Relaxed structures: GeO2

Films of GeO2 with (001) faces were cut to different thicknesses. Each has the bulk's composition, and bare surfaces. The in-plane lattice was held at the bulk's, and all atoms relaxed.

The (001) surface of GeO2 (P42/mnm), 4.3 Å film, relaxed in LDA (CP2K):
9
Lattice="4.3695 0 0 0 4.3695 0 0 0 15.8869" pbc="T T F"
O 3.396 0.973 6.351
O 0.973 3.396 6.351
Ge 2.185 2.185 6.617
Ge 0 0 7.943
O 1.272 1.272 7.943
O 3.097 3.097 7.943
Ge 2.185 2.185 9.27
O 3.396 0.973 9.536
O 0.973 3.396 9.536

The (001) surface of GeO2 (P42/mnm), 5.8 Å film, relaxed in LDA (CP2K):
12
Lattice="4.3695 0 0 0 4.3695 0 0 0 17.3304" pbc="T T F"
O 3.277 1.092 5.932
O 1.092 3.277 5.932
Ge 0 0 6.8
Ge 2.185 2.185 6.8
O 1.092 1.092 7.666
O 3.277 3.277 7.666
O 3.277 1.092 9.664
O 1.092 3.277 9.664
Ge 0 0 10.531
Ge 2.185 2.185 10.531
O 1.092 1.092 11.398
O 3.277 3.277 11.398

The (001) surface of GeO2 (P42/mnm), 7.2 Å film, relaxed in LDA (CP2K):
15
Lattice="4.3695 0 0 0 4.3695 0 0 0 18.7738" pbc="T T F"
O 3.41 0.96 6.368
O 0.96 3.41 6.368
Ge 2.185 2.185 6.701
Ge 0 0 7.839
O 1.305 1.305 7.986
O 3.064 3.064 7.986
O 3.516 0.853 9.387
Ge 2.185 2.185 9.387
O 0.853 3.516 9.387
O 1.305 1.305 10.788
O 3.064 3.064 10.788
Ge 0 0 10.935
Ge 2.185 2.185 12.073
O 3.41 0.96 12.405
O 0.96 3.41 12.405
